Relaxed structures: Cd4S3Se

One point defect at a time was put into Cd4S3Se: Cd vacancy (site 2 of 4); Cd vacancy (site 4 of 4); Cd interstitial. The perfect cell has 32 atoms. Its lattice was held, and the atoms relaxed.

Cd4S3Se (Pm), relaxed in r2SCAN (our DFT code):
{"group": "Pm", "cell": {"a": 6.846, "b": 4.205, "c": 7.287, "beta": 90.02}, "sites": [["Cd", "1a", 0.004, 0, 0.1674], ["Cd", "1a", 0.5054, 0, 0.8423], ["Cd", "1b", 0.5059, 0.5, 0.3244], ["Cd", "1b", 0.9858, 0.5, 0.6661], ["S", "1a", 0.3773, 0, 0.1684], ["S", "1a", 0.8772, 0, 0.837], ["S", "1b", 0.8787, 0.5, 0.3299], ["Se", "1b", 0.3737, 0.5, 0.6646]]}

Cd4S3Se (Pm), relaxed in r2SCAN+D3(BJ) (our DFT code):
{"group": "Pm", "cell": {"a": 6.811, "b": 4.183, "c": 7.25, "beta": 90.03}, "sites": [["Cd", "1a", 0.0041, 0, 0.1675], ["Cd", "1a", 0.5053, 0, 0.8423], ["Cd", "1b", 0.5062, 0.5, 0.3243], ["Cd", "1b", 0.9855, 0.5, 0.6661], ["S", "1a", 0.3773, 0, 0.1685], ["S", "1a", 0.8772, 0, 0.8371], ["S", "1b", 0.8789, 0.5, 0.3299], ["Se", "1b", 0.3735, 0.5, 0.6644]]}

Cd4S3Se (Pm), relaxed in LDA (CP2K):
{"group": "Pm", "cell": {"a": 6.77, "b": 4.143, "c": 7.178, "beta": 90.02}, "sites": [["Cd", "1a", 0.0045, 0, 0.1673], ["Cd", "1a", 0.5053, 0, 0.8417], ["Cd", "1b", 0.5064, 0.5, 0.325], ["Cd", "1b", 0.9872, 0.5, 0.6661], ["S", "1a", 0.3768, 0, 0.1686], ["S", "1a", 0.8765, 0, 0.8368], ["S", "1b", 0.8784, 0.5, 0.3299], ["Se", "1b", 0.373, 0.5, 0.6646]]}

A neutral Cd vacancy (site 2 of 4) in Cd4S3Se (Pm), 32-atom cell, relaxed in r2SCAN (our DFT code):
31
Lattice="-6.8446 0 -7.2857 6.8475 0 -7.2884 6.846 -8.4098 -0.0014" pbc="T T T"
S 2.588 -4.208 -13.339
Cd 3.552 -6.314 -12.225
S 6.047 -6.347 -12.198
Cd 3.439 -2.04 -12.247
Cd 6.727 -6.307 -9.79
Cd -0.119 -2.102 -9.789
Se 2.554 -6.319 -9.747
Se 9.412 -6.311 -9.723
Se 2.566 -2.099 -9.721
S -0.827 -4.2 -8.476
S 6.019 -4.21 -8.478
S -0.845 0 -8.489
Cd 3.47 -4.223 -8.432
Cd -3.404 0 -8.36
Cd 3.543 0 -8.418
S 2.586 -4.202 -6.052
S -4.346 0 -6.06
Cd 0.014 0 -6.075
S 2.571 0 -6.06
Cd 0.004 -4.255 -6.029
Cd 6.85 -4.155 -6.03
Cd 3.438 -6.37 -4.96
S 6.008 -6.307 -4.881
S -0.838 -2.103 -4.88
Cd 3.55 -2.096 -4.938
S 6.046 -2.062 -4.911
Se 2.552 -2.09 -2.46
Cd 6.709 -6.367 -2.405
Cd -0.137 -2.043 -2.404
Cd 3.469 -4.187 -1.145
S -0.813 0 -1.125

A neutral Cd vacancy (site 2 of 4) in Cd4S3Se (Pm), 32-atom cell, relaxed in PBEsol (our DFT code):
31
Lattice="-6.7851 0 -7.2177 6.7891 0 -7.2214 6.7871 -8.3327 -0.0019" pbc="T T T"
S 2.563 -4.168 -13.212
Cd 3.531 -6.25 -12.111
S 6.008 -6.314 -12.1
Cd 3.412 -2.012 -12.142
Se 2.53 -6.265 -9.657
Cd 6.663 -6.243 -9.705
Cd -0.124 -2.09 -9.703
Se 9.327 -6.255 -9.638
Se 2.54 -2.077 -9.636
S -0.82 -4.166 -8.396
Cd 3.44 -4.183 -8.353
S 5.967 -4.167 -8.398
S -0.833 0 -8.412
Cd -3.366 0 -8.272
Cd 3.523 0 -8.344
Cd -0.001 -4.218 -5.966
S 2.561 -4.165 -5.992
Cd 6.786 -4.115 -5.968
S -4.343 0 -6.006
Cd 0.025 0 -6.021
S 2.558 0 -6.004
Cd 3.41 -6.32 -4.923
Cd 3.529 -2.082 -4.891
S 6.006 -2.018 -4.88
S 5.956 -6.252 -4.837
S -0.831 -2.081 -4.835
Cd 6.646 -6.317 -2.382
Se 2.528 -2.068 -2.438
Cd -0.141 -2.016 -2.38
Cd 3.438 -4.15 -1.133
S -0.794 0 -1.082

A neutral Cd vacancy (site 2 of 4) in Cd4S3Se (Pm), 32-atom cell, relaxed in r2SCAN+D3(BJ) (our DFT code):
31
Lattice="-6.8093 0 -7.2484 6.8132 0 -7.2521 6.8112 -8.3657 -0.0018" pbc="T T T"
S 2.577 -4.19 -13.268
S 6.04 -6.351 -12.162
Cd 3.552 -6.286 -12.168
Cd 3.411 -2.02 -12.192
Cd 6.691 -6.282 -9.753
Cd -0.12 -2.084 -9.751
Se 2.542 -6.286 -9.706
Se 9.366 -6.284 -9.673
Se 2.555 -2.081 -9.671
S -0.818 -4.172 -8.436
Cd 3.454 -4.201 -8.39
S 5.993 -4.194 -8.438
S -0.85 0 -8.443
Cd 3.547 0 -8.369
Cd -3.399 0 -8.308
Cd 0.002 -4.234 -5.994
S 2.575 -4.175 -6.018
Cd 6.813 -4.131 -5.996
S -4.378 0 -6.031
Cd 0.012 0 -6.042
S 2.556 0 -6.03
Cd 3.409 -6.346 -4.942
S 5.969 -6.274 -4.851
Cd 3.55 -2.08 -4.918
S 6.038 -2.015 -4.912
S -0.842 -2.092 -4.849
Se 2.54 -2.079 -2.455
Cd 6.671 -6.339 -2.385
Cd -0.14 -2.027 -2.383
Cd 3.452 -4.165 -1.14
S -0.783 0 -1.071

A neutral Cd vacancy (site 2 of 4) in Cd4S3Se (Pm), 32-atom cell, relaxed in LDA (CP2K):
31
Lattice="-6.7692 0 -7.1765 6.7717 0 -7.1788 6.7704 -8.2868 -0.0012" pbc="T T T"
S 2.554 -4.147 -13.132
S 6.015 -6.329 -12.063
Cd 3.39 -1.988 -12.073
Cd 3.54 -6.219 -12.036
Cd 6.656 -6.216 -9.663
Cd -0.115 -2.071 -9.662
Se 2.522 -6.233 -9.605
Se 9.302 -6.228 -9.58
Se 2.532 -2.059 -9.579
S -0.822 -4.138 -8.354
S 5.949 -4.149 -8.355
S -0.845 0 -8.363
Cd 3.426 -4.16 -8.312
Cd 3.532 0 -8.299
Cd -3.373 0 -8.214
S 2.553 -4.139 -5.954
S -4.405 0 -5.973
Cd 0.032 0 -5.986
S 2.554 0 -5.969
Cd -0.004 -4.197 -5.928
Cd 6.766 -4.09 -5.929
Cd 3.389 -6.299 -4.895
Cd 3.539 -2.068 -4.858
S 6.013 -1.958 -4.885
S 5.929 -6.221 -4.8
S -0.842 -2.066 -4.799
Cd 6.641 -6.293 -2.354
Se 2.521 -2.054 -2.427
Cd -0.129 -1.994 -2.353
Cd 3.424 -4.127 -1.134
S -0.769 0 -1.012

A neutral Cd vacancy (site 4 of 4) in Cd4S3Se (Pm), 32-atom cell, relaxed in r2SCAN (our DFT code):
31
Lattice="-6.8446 0 -7.2857 6.8475 0 -7.2884 6.846 -8.4098 -0.0014" pbc="T T T"
Cd 6.855 -8.406 -13.397
S 2.589 -4.213 -13.366
S 5.983 -6.307 -12.161
Cd 3.471 -2.109 -12.223
Cd 3.409 -6.307 -12.111
Se 2.305 -6.307 -9.724
Cd 6.755 -6.307 -9.729
Se 9.412 -6.307 -9.732
Cd -0.111 -2.143 -9.688
Se 2.577 -2.084 -9.716
S 5.974 -8.405 -8.49
Cd 3.413 -8.325 -8.476
Cd 3.413 -4.289 -8.476
S -0.767 -4.25 -8.5
S 5.974 -4.21 -8.49
Cd 10.436 -8.388 -8.431
S 2.589 -8.397 -6.057
Cd 6.845 -8.361 -6.055
S 9.434 -8.402 -6.081
Cd 6.845 -4.254 -6.055
Cd 0.007 -4.208 -6.109
S 2.589 -4.217 -6.057
Cd 3.565 -6.307 -4.923
S 6.063 -6.307 -4.852
S -0.816 -2.102 -4.878
Cd 3.47 -2.096 -4.936
S 6.03 -2.103 -4.88
Cd -0.112 -2.062 -2.401
Se 2.575 -2.121 -2.429
S 6.078 -8.365 -1.214
Cd 3.589 -4.227 -1.143

A neutral Cd vacancy (site 4 of 4) in Cd4S3Se (Pm), 32-atom cell, relaxed in PBEsol (our DFT code):
31
Lattice="-6.7851 0 -7.2177 6.7891 0 -7.2214 6.7871 -8.3327 -0.0019" pbc="T T T"
Cd 0.006 -0.001 -13.274
S 2.567 -4.176 -13.241
S 5.932 -6.249 -12.05
Cd 3.442 -2.088 -12.111
Cd 3.381 -6.249 -11.984
Se 2.232 -6.249 -9.637
Cd 6.705 -6.249 -9.642
Se 9.34 -6.249 -9.644
Cd -0.114 -2.124 -9.592
Se 2.553 -2.065 -9.624
S 5.92 -8.324 -8.412
Cd 3.382 -8.234 -8.407
Cd 3.382 -4.265 -8.407
S -0.745 -4.234 -8.433
S 5.92 -4.174 -8.412
Cd 10.358 -8.314 -8.349
Cd 0.004 -4.166 -6.054
S 2.566 -8.318 -6.004
Cd 6.785 -8.277 -6.001
S 9.352 -8.323 -6.023
S 2.566 -4.181 -6.004
Cd 6.785 -4.222 -6.001
Cd 3.545 -6.249 -4.884
Cd 3.44 -2.078 -4.892
S 6.025 -6.249 -4.778
S -0.808 -2.079 -4.832
S 5.979 -2.087 -4.834
Se 2.551 -2.102 -2.405
Cd -0.116 -2.042 -2.373
S 6.041 -8.265 -1.215
Cd 3.569 -4.185 -1.127

A neutral Cd vacancy (site 4 of 4) in Cd4S3Se (Pm), 32-atom cell, relaxed in r2SCAN+D3(BJ) (our DFT code):
31
Lattice="-6.8093 0 -7.2484 6.8132 0 -7.2521 6.8112 -8.3657 -0.0018" pbc="T T T"
Cd 6.82 -8.355 -13.338
S 2.578 -4.191 -13.304
Cd 3.455 -2.098 -12.163
S 5.943 -6.274 -12.099
Cd 3.381 -6.274 -12.042
Se 2.247 -6.274 -9.677
Cd 6.716 -6.274 -9.679
Se 9.36 -6.274 -9.684
Se 2.566 -2.069 -9.665
Cd -0.112 -2.136 -9.637
S -0.743 -4.261 -8.478
S 5.938 -8.363 -8.442
Cd 3.388 -8.272 -8.439
Cd 10.398 -8.337 -8.392
Cd 3.388 -4.276 -8.439
S 5.938 -4.186 -8.442
S 9.387 -8.357 -6.056
Cd 0.007 -4.193 -6.086
S 2.578 -8.348 -6.024
Cd 6.809 -8.311 -6.018
S 2.578 -4.2 -6.024
Cd 6.809 -4.237 -6.018
Cd 3.562 -6.274 -4.892
S -0.809 -2.096 -4.857
Cd 3.453 -2.085 -4.912
S 6.003 -2.087 -4.859
S 6.051 -6.274 -4.784
Se 2.564 -2.114 -2.415
Cd -0.114 -2.047 -2.387
S 6.066 -8.287 -1.23
Cd 3.585 -4.212 -1.14

A neutral Cd vacancy (site 4 of 4) in Cd4S3Se (Pm), 32-atom cell, relaxed in LDA (CP2K):
31
Lattice="-6.7692 0 -7.1765 6.7717 0 -7.1788 6.7704 -8.2868 -0.0012" pbc="T T T"
Cd 6.776 -8.281 -13.212
S 2.558 -4.156 -13.166
S 5.908 -6.215 -11.979
Cd 3.429 -2.076 -12.035
Cd 3.364 -6.215 -11.894
Se 2.171 -6.215 -9.58
Cd 6.703 -6.215 -9.585
Se 9.319 -6.215 -9.585
Se 2.545 -2.052 -9.564
Cd -0.104 -2.117 -9.533
S 5.897 -8.278 -8.358
Cd 3.364 -8.177 -8.372
S -0.729 -4.254 -8.416
Cd 3.364 -4.253 -8.372
S 5.897 -4.152 -8.358
Cd 10.343 -8.266 -8.306
S 2.559 -8.267 -5.971
S 9.328 -8.274 -5.99
Cd 6.767 -8.222 -5.957
S 2.559 -4.164 -5.971
Cd 6.767 -4.208 -5.957
Cd 0.004 -4.149 -6.033
Cd 3.428 -2.068 -4.858
Cd 3.549 -6.215 -4.845
S -0.81 -2.071 -4.807
S 5.961 -2.073 -4.809
S 6.026 -6.215 -4.687
Se 2.544 -2.092 -2.386
Cd -0.105 -2.026 -2.355
S 6.04 -8.177 -1.24
Cd 3.571 -4.164 -1.128

A neutral Cd interstitial in Cd4S3Se (Pm), 32-atom cell, relaxed in r2SCAN (our DFT code):
33
Lattice="-6.8446 0 -7.2857 6.8475 0 -7.2884 6.846 -8.4098 -0.0014" pbc="T T T"
S 2.605 -4.207 -13.383
Cd 0.049 0 -13.194
Cd 3.448 -6.3 -12.214
Cd 3.476 -2.168 -12.246
S 5.982 -6.315 -12.105
Se 2.57 -6.307 -9.735
Cd 6.696 -6.276 -9.663
Se 9.336 -6.313 -9.73
Cd -0.15 -2.133 -9.661
Se 2.49 -2.097 -9.729
S -0.87 -4.276 -8.504
Cd 3.446 -4.177 -8.476
S 5.976 -4.134 -8.505
S -0.878 0 -8.466
Cd -3.419 0 -8.426
Cd 3.434 0 -8.352
Cd 0.063 -4.36 -6.141
S 2.603 -4.203 -6.096
Cd 6.909 -4.049 -6.143
S -4.273 0 -6.06
Cd 0.003 0 -6.087
S 2.552 0 -6.022
Cd 3.475 -6.241 -4.959
S 6.109 -6.155 -4.993
S -0.737 -2.255 -4.992
Cd 3.446 -2.11 -4.927
S 5.98 -2.095 -4.818
Cd -1.99 0 -3.627
Cd 6.783 -6.326 -2.463
Cd -0.063 -2.084 -2.461
Se 2.569 -2.103 -2.448
Cd 3.444 -4.232 -1.189
S -0.785 0 -1.014

A neutral Cd interstitial in Cd4S3Se (Pm), 32-atom cell, relaxed in PBEsol (our DFT code):
33
Lattice="-6.7851 0 -7.2177 6.7891 0 -7.2214 6.7871 -8.3327 -0.0019" pbc="T T T"
S 2.578 -4.181 -13.265
Cd 0.059 0 -13.067
Cd 3.422 -6.246 -12.095
Cd 3.45 -2.162 -12.147
S 5.933 -6.257 -11.992
Se 9.267 -6.268 -9.652
Se 2.48 -2.065 -9.651
Se 2.542 -6.249 -9.641
Cd 6.648 -6.22 -9.573
Cd -0.139 -2.113 -9.571
S -0.859 -4.236 -8.428
Cd 3.42 -4.133 -8.403
S 5.928 -4.097 -8.43
S -0.864 0 -8.387
Cd -3.382 0 -8.344
Cd 3.412 0 -8.258
Cd 0.06 -4.32 -6.086
Cd 6.847 -4.013 -6.088
S 2.576 -4.152 -6.046
S -4.225 0 -5.994
Cd -0.007 0 -6.021
S 2.52 0 -5.958
Cd 3.448 -6.17 -4.928
S 6.049 -6.101 -4.945
S -0.738 -2.232 -4.943
Cd 3.42 -2.087 -4.875
S 5.931 -2.076 -4.772
Cd -1.989 0 -3.591
Cd 6.714 -6.276 -2.442
Cd -0.073 -2.057 -2.44
Se 2.54 -2.084 -2.421
Cd 3.418 -4.199 -1.184
S -0.779 0 -1.002

A neutral Cd interstitial in Cd4S3Se (Pm), 32-atom cell, relaxed in r2SCAN+D3(BJ) (our DFT code):
33
Lattice="-6.8093 0 -7.2484 6.8132 0 -7.2521 6.8112 -8.3657 -0.0018" pbc="T T T"
S 2.588 -4.196 -13.325
Cd 0.067 0 -13.098
Cd 3.47 -2.175 -12.193
Cd 3.428 -6.271 -12.149
S 5.95 -6.281 -12.034
Se 2.551 -6.275 -9.684
Se 9.291 -6.293 -9.693
Se 2.48 -2.073 -9.691
Cd 6.664 -6.24 -9.605
Cd -0.148 -2.126 -9.603
S -0.867 -4.264 -8.469
S 5.945 -4.102 -8.471
Cd 3.426 -4.148 -8.444
Cd -3.403 0 -8.378
S -0.873 0 -8.422
Cd 3.433 0 -8.297
Cd 0.062 -4.354 -6.121
S 2.586 -4.17 -6.075
Cd 6.873 -4.011 -6.123
S -4.234 0 -6.014
Cd -0.008 0 -6.05
S 2.528 0 -5.987
S 6.081 -6.11 -4.981
S -0.731 -2.255 -4.979
Cd 3.468 -6.19 -4.943
Cd 3.426 -2.095 -4.899
S 5.948 -2.085 -4.784
Cd -1.981 0 -3.608
Cd 6.738 -6.311 -2.459
Cd -0.073 -2.054 -2.457
Se 2.549 -2.091 -2.434
Cd 3.424 -4.218 -1.194
S -0.771 0 -0.978

A neutral Cd interstitial in Cd4S3Se (Pm), 32-atom cell, relaxed in LDA (CP2K):
33
Lattice="-6.7692 0 -7.1765 6.7717 0 -7.1788 6.7704 -8.2868 -0.0012" pbc="T T T"
S 2.568 -4.157 -13.191
Cd 0.063 0 -12.977
Cd 3.445 -2.153 -12.071
Cd 3.406 -6.214 -12.019
S 5.908 -6.222 -11.915
Se 2.53 -6.215 -9.583
Se 9.24 -6.234 -9.596
Se 2.469 -2.053 -9.595
Cd 6.643 -6.185 -9.513
Cd -0.127 -2.102 -9.512
S -0.863 -4.215 -8.383
Cd 3.408 -4.109 -8.364
S 5.907 -4.071 -8.384
Cd -3.38 0 -8.298
S -0.87 0 -8.34
Cd 3.409 0 -8.217
Cd 0.062 -4.307 -6.055
Cd 6.833 -3.98 -6.057
S 2.567 -4.13 -6.013
S -4.215 0 -5.954
Cd -0.008 0 -5.989
S 2.508 0 -5.929
Cd 3.444 -6.133 -4.894
S 6.036 -6.059 -4.921
S -0.735 -2.228 -4.92
Cd 3.405 -2.073 -4.841
S 5.907 -2.064 -4.737
Cd -1.971 0 -3.576
Cd 6.705 -6.243 -2.428
Se 2.528 -2.071 -2.405
Cd -0.066 -2.043 -2.427
Cd 3.407 -4.178 -1.186
S -0.774 0 -0.985
